Relaxed structures from a DFT study of N on O's site in GeO2 (P42/mnm); neutral

They can include metastable forms, forms that only their symmetry keeps from distorting, and reference structures, such as a clean host or a free molecule. Many lattices were held, and may come from another functional.

A supercell with the defect (24 Ge, 1 N and 47 O atoms, net moment 1 μB), relaxed in r2SCAN:
72
Lattice="-8.8416 0 0 0 -8.8416 0 -4.4208 -4.4208 8.6625" pbc="T T T"
N -7.503 -7.503 0
O -3.068 -7.489 0
O -5.752 -5.752 0
O -1.344 -5.779 0
Ge -4.418 -4.418 0
Ge -0.004 -4.411 0
O -7.489 -3.068 0
O -3.069 -3.069 0
O -1.36 -1.36 0
O -5.779 -1.344 0
Ge -4.411 -0.004 0
Ge -0.026 -0.026 0
O -5.275 -7.985 1.441
Ge -2.212 -6.631 1.446
O -7.985 -5.275 1.441
O -3.554 -5.275 1.446
O -5.275 -3.555 1.446
O -0.862 -3.561 1.445
Ge -6.631 -2.212 1.446
Ge -2.214 -2.215 1.448
O -3.561 -0.862 1.445
O -0.875 -7.992 1.453
Ge -6.619 -6.62 1.456
O -7.992 -0.876 1.453
O -10.195 -10.195 2.888
O -5.774 -10.192 2.889
Ge -8.838 -8.839 2.891
Ge -4.421 -8.844 2.889
O -7.488 -7.488 2.904
O -3.075 -7.488 2.888
O -10.191 -5.774 2.889
O -5.769 -5.769 2.892
Ge -8.844 -4.421 2.889
Ge -4.418 -4.419 2.887
O -7.487 -3.076 2.888
O -3.07 -3.071 2.886
O -7.983 -9.702 4.333
O -3.562 -9.701 4.33
O -9.702 -7.983 4.333
O -5.28 -7.983 4.332
Ge -6.632 -6.632 4.336
Ge -2.212 -6.633 4.331
O -7.982 -5.28 4.332
O -3.563 -5.282 4.329
O -9.7 -3.562 4.33
O -5.281 -3.563 4.33
Ge -6.633 -2.212 4.331
Ge -2.211 -2.212 4.327
O -10.19 -10.19 5.77
O -5.771 -10.195 5.774
Ge -8.839 -8.839 5.775
Ge -4.423 -8.842 5.773
O -7.491 -7.491 5.776
O -3.067 -7.496 5.774
O -10.195 -5.771 5.774
O -5.774 -5.774 5.774
Ge -8.842 -4.423 5.773
Ge -4.418 -4.418 5.772
O -7.497 -3.067 5.774
O -3.067 -3.067 5.759
O -9.695 -12.406 7.222
O -5.296 -12.413 7.209
Ge -6.633 -11.052 7.216
Ge -11.04 -11.04 7.206
O -12.406 -9.696 7.221
O -7.975 -9.696 7.216
O -9.696 -7.975 7.216
O -5.283 -7.982 7.218
Ge -11.052 -6.633 7.216
Ge -6.635 -6.635 7.215
O -12.412 -5.296 7.209
O -7.981 -5.283 7.218

A supercell with the defect (64 Ge, 1 N and 127 O atoms, net moment 1 μB), relaxed in r2SCAN:
192
Lattice="-8.8416 -8.8416 0 8.8416 -8.8416 0 0 -8.8416 11.55" pbc="T T T"
O -1.344 -14.62 0
Ge -0.003 -13.251 0
O -3.069 -11.911 0
O 1.353 -11.908 0
O -5.779 -10.186 0
O -1.351 -10.193 0
O 3.07 -10.192 0
Ge -4.41 -8.845 0
Ge 0 -8.841 0
Ge 4.42 -8.842 0
N -7.503 -7.503 0
O -3.067 -7.489 0
O 1.352 -7.49 0
O 5.771 -7.49 0
O -5.751 -5.751 0
O -1.351 -5.772 0
O 3.07 -5.772 0
Ge -4.417 -4.417 0
Ge 0 -4.421 0
Ge 4.421 -4.42 0
O -3.069 -3.069 0
O 1.352 -3.071 0
O -1.36 -1.36 0
Ge -0.026 -0.026 0
Ge -2.212 -15.474 1.446
O -3.56 -14.12 1.443
O 0.857 -14.116 1.441
O -5.278 -12.402 1.443
O -0.861 -12.402 1.445
O 3.567 -12.397 1.448
Ge -6.633 -11.054 1.446
Ge -2.21 -11.052 1.444
Ge 2.213 -11.051 1.445
Ge 6.627 -11.056 1.449
O -3.56 -9.703 1.445
O 0.859 -9.701 1.443
O 5.28 -9.701 1.445
O -5.274 -7.985 1.441
O -0.859 -7.982 1.443
O 3.562 -7.983 1.444
Ge -2.21 -6.629 1.445
Ge 2.211 -6.631 1.443
O -3.555 -5.275 1.448
O 0.859 -5.28 1.444
O -0.859 -3.562 1.445
O -0.875 -16.834 1.454
Ge 2.223 -15.461 1.457
O -7.992 -9.717 1.454
Ge 0.003 -17.681 2.892
O -3.075 -16.328 2.89
O 1.353 -16.33 2.905
O -1.351 -14.614 2.888
O 3.072 -14.611 2.895
Ge -4.42 -13.262 2.888
Ge -0.002 -13.262 2.889
Ge 4.424 -13.26 2.889
O -7.487 -11.916 2.89
O -3.069 -11.911 2.887
O 1.351 -11.912 2.887
O 5.772 -11.911 2.892
O -5.773 -10.193 2.888
O -1.352 -10.193 2.887
O 3.068 -10.191 2.889
O 7.489 -10.194 2.891
Ge -4.42 -8.844 2.889
Ge 0 -8.842 2.886
Ge 4.42 -8.841 2.888
O -3.07 -7.491 2.887
O 1.352 -7.49 2.886
O -1.35 -5.773 2.889
O 3.07 -5.772 2.886
Ge 0.001 -4.421 2.888
O 0.857 -18.545 4.335
O -0.861 -16.826 4.335
O 3.564 -16.824 4.333
Ge -2.211 -15.473 4.332
Ge 2.208 -15.475 4.339
O -3.561 -14.121 4.331
O 0.859 -14.12 4.333
O 5.28 -14.121 4.333
O -5.279 -12.403 4.331
O -0.86 -12.403 4.332
O 3.562 -12.403 4.333
O 7.983 -12.404 4.332
Ge -6.632 -11.052 4.332
Ge -2.211 -11.052 4.331
Ge 2.21 -11.052 4.331
Ge 6.633 -11.05 4.334
O -3.562 -9.702 4.332
O 0.858 -9.702 4.329
O 5.279 -9.7 4.332
O -0.86 -7.983 4.329
O 3.561 -7.983 4.331
Ge -2.211 -6.631 4.331
Ge 2.21 -6.631 4.328
O 0.859 -5.281 4.331
O -1.352 -19.035 5.777
Ge -0.001 -17.684 5.778
O -3.07 -16.332 5.776
O 1.351 -16.333 5.781
O -5.773 -14.614 5.773
O -1.351 -14.614 5.775
O 3.069 -14.614 5.777
Ge -4.42 -13.262 5.774
Ge 0 -13.263 5.776
Ge 4.421 -13.262 5.776
O -7.49 -11.912 5.776
O -3.069 -11.911 5.774
O 1.352 -11.912 5.774
O 5.773 -11.911 5.776
O -5.773 -10.193 5.775
O -1.352 -10.193 5.773
O 3.069 -10.193 5.775
Ge -4.421 -8.842 5.776
Ge -0.001 -8.842 5.772
Ge 4.421 -8.842 5.775
O -3.07 -7.49 5.774
O 1.351 -7.491 5.769
O -1.351 -5.772 5.775
Ge 0 -4.421 5.774
O -0.86 -21.245 7.218
Ge -2.211 -19.894 7.219
Ge 2.21 -19.894 7.219
O -3.562 -18.543 7.219
O 0.858 -18.543 7.221
O -5.278 -16.824 7.217
O -0.86 -16.825 7.221
O 3.561 -16.824 7.219
Ge -6.634 -15.475 7.211
Ge -2.211 -15.473 7.219
Ge 2.21 -15.473 7.222
Ge 6.631 -15.473 7.218
O -7.983 -14.12 7.217
O -3.561 -14.121 7.218
O 0.859 -14.122 7.219
O 5.28 -14.121 7.219
O -5.279 -12.403 7.217
O -0.858 -12.404 7.218
O 3.563 -12.403 7.219
Ge -2.209 -11.051 7.216
Ge 2.21 -11.052 7.218
O -3.562 -9.7 7.218
O 0.857 -9.703 7.215
O -0.861 -7.984 7.215
O -7.488 -16.33 8.645
Ge -0.002 -22.103 8.661
O -3.069 -20.753 8.663
O 1.351 -20.753 8.663
O -1.352 -19.035 8.663
O 3.068 -19.033 8.661
Ge -4.42 -17.685 8.661
Ge 0 -17.683 8.664
Ge 4.42 -17.683 8.662
O -3.07 -16.332 8.663
O 1.352 -16.332 8.664
O 5.767 -16.328 8.66
O -5.769 -14.611 8.655
O -1.35 -14.615 8.661
O 3.07 -14.613 8.664
O 7.49 -14.614 8.662
Ge -4.418 -13.259 8.661
Ge 0.001 -13.263 8.662
Ge 4.421 -13.262 8.662
O -3.069 -11.911 8.658
O 1.355 -11.916 8.66
O -1.353 -10.194 8.66
O 3.069 -10.193 8.662
Ge 0.003 -8.839 8.658
O 0.857 -22.957 10.109
O -0.862 -21.243 10.105
O 3.567 -21.238 10.102
Ge -2.21 -19.894 10.106
Ge 2.213 -19.893 10.105
O -3.56 -18.545 10.105
O 0.859 -18.542 10.107
O 5.28 -18.543 10.105
O -5.274 -16.826 10.109
O -0.859 -16.824 10.107
O 3.562 -16.824 10.106
O 7.966 -16.834 10.096
Ge -6.619 -15.46 10.093
Ge -2.21 -15.471 10.105
Ge 2.211 -15.473 10.107
Ge 6.629 -15.474 10.104
O -3.555 -14.117 10.102
O 0.859 -14.122 10.107
O 5.281 -14.12 10.107
O -0.859 -12.403 10.105
O 3.563 -12.402 10.107
Ge -2.214 -11.056 10.101
Ge 2.209 -11.054 10.104
O 0.849 -9.717 10.096

A supercell with the defect (24 Ge, 1 N and 47 O atoms, net moment 1 μB), relaxed in HSE06:
72
Lattice="-8.834 0 0 0 -8.834 0 -4.417 -4.417 8.6365" pbc="T T T"
N -7.495 -7.495 0
O -3.064 -7.482 0
O -1.344 -5.775 0
O -5.748 -5.748 0
Ge -4.414 -4.414 0
Ge -0.003 -4.407 0
O -7.482 -3.064 0
O -3.065 -3.065 0
O -1.36 -1.36 0
O -5.775 -1.344 0
Ge -4.407 -0.003 0
Ge -0.026 -0.026 0
O -5.27 -7.98 1.437
O -0.872 -7.985 1.449
Ge -2.209 -6.625 1.442
O -7.979 -5.269 1.436
O -3.553 -5.269 1.442
O -5.269 -3.553 1.442
O -0.86 -3.559 1.441
Ge -6.625 -2.21 1.442
Ge -2.212 -2.213 1.443
O -7.986 -0.873 1.449
O -3.559 -0.86 1.44
Ge -6.612 -6.613 1.453
O -10.187 -10.187 2.88
O -5.77 -10.184 2.88
Ge -8.83 -8.831 2.882
Ge -4.417 -8.836 2.881
O -7.48 -7.48 2.895
O -3.07 -7.48 2.88
O -10.184 -5.77 2.88
O -5.765 -5.765 2.884
Ge -8.835 -4.417 2.881
Ge -4.414 -4.414 2.879
O -7.48 -3.071 2.88
O -3.066 -3.066 2.878
O -7.977 -9.692 4.32
O -3.56 -9.69 4.317
O -9.692 -7.977 4.32
O -5.274 -7.977 4.319
Ge -6.626 -6.626 4.323
Ge -2.21 -6.627 4.318
O -7.977 -5.273 4.319
O -3.56 -5.275 4.317
O -9.69 -3.56 4.317
O -5.275 -3.56 4.317
Ge -6.627 -2.21 4.318
Ge -2.209 -2.209 4.313
O -3.063 -3.063 5.741
O -10.182 -10.182 5.752
O -5.767 -10.187 5.757
Ge -8.831 -8.831 5.758
Ge -4.419 -8.834 5.756
O -7.483 -7.483 5.759
O -3.063 -7.487 5.757
O -10.187 -5.767 5.756
O -5.77 -5.77 5.757
Ge -8.834 -4.419 5.756
Ge -4.414 -4.414 5.755
O -7.488 -3.063 5.757
O -9.687 -12.396 7.2
O -5.29 -12.403 7.188
Ge -11.03 -11.029 7.183
Ge -6.627 -11.042 7.195
O -12.397 -9.687 7.2
O -7.97 -9.686 7.195
O -9.686 -7.97 7.195
O -5.277 -7.976 7.196
Ge -11.042 -6.627 7.195
Ge -6.63 -6.63 7.193
O -12.402 -5.289 7.188
O -7.976 -5.277 7.196

A supercell with the defect (24 Ge, 1 N and 47 O atoms, net moment 1 μB), relaxed in PBEsol:
72
Lattice="-8.8986 0 0 0 -8.8986 0 -4.4493 -4.4493 8.7285" pbc="T T T"
N -7.55 -7.55 0
O -3.085 -7.537 0
O -5.791 -5.791 0
O -1.355 -5.816 0
Ge -4.447 -4.447 0
Ge -0.004 -4.439 0
O -7.537 -3.085 0
O -3.087 -3.087 0
O -5.816 -1.355 0
O -1.366 -1.366 0
Ge -4.439 -0.004 0
Ge -0.017 -0.017 0
O -5.306 -8.038 1.452
O -0.877 -8.042 1.465
Ge -6.667 -6.668 1.462
Ge -2.226 -6.673 1.457
O -8.038 -5.305 1.452
O -3.578 -5.307 1.457
O -5.307 -3.579 1.457
O -0.866 -3.584 1.456
Ge -6.673 -2.226 1.457
Ge -2.227 -2.227 1.458
O -8.043 -0.878 1.465
O -3.584 -0.867 1.456
O -10.262 -10.261 2.911
O -5.813 -10.259 2.911
Ge -8.895 -8.895 2.915
Ge -4.449 -8.901 2.911
O -7.535 -7.536 2.926
O -3.092 -7.535 2.91
O -10.258 -5.813 2.911
O -5.81 -5.81 2.911
Ge -8.901 -4.449 2.911
Ge -4.448 -4.448 2.908
O -7.534 -3.094 2.91
O -3.088 -3.088 2.909
O -8.037 -9.764 4.367
O -3.586 -9.761 4.364
O -9.765 -8.037 4.367
O -5.312 -8.035 4.364
Ge -6.675 -6.675 4.368
Ge -2.226 -6.675 4.364
O -8.035 -5.311 4.365
O -3.588 -5.315 4.361
O -9.761 -3.585 4.364
O -5.315 -3.587 4.361
Ge -6.675 -2.226 4.364
Ge -2.226 -2.226 4.361
O -10.259 -10.259 5.817
O -5.81 -10.262 5.818
Ge -8.897 -8.897 5.82
Ge -4.452 -8.898 5.817
O -7.538 -7.538 5.82
O -3.086 -7.541 5.819
O -10.262 -5.809 5.818
O -5.811 -5.812 5.818
Ge -8.898 -4.452 5.817
Ge -4.446 -4.446 5.814
O -7.543 -3.085 5.819
O -3.087 -3.086 5.802
O -9.754 -12.487 7.277
O -5.327 -12.493 7.263
Ge -11.118 -11.117 7.266
Ge -6.675 -11.122 7.272
O -12.488 -9.755 7.276
O -8.028 -9.757 7.272
O -9.757 -8.028 7.272
O -5.316 -8.033 7.272
Ge -11.122 -6.675 7.272
Ge -6.677 -6.676 7.27
O -12.492 -5.326 7.264
O -8.033 -5.316 7.272
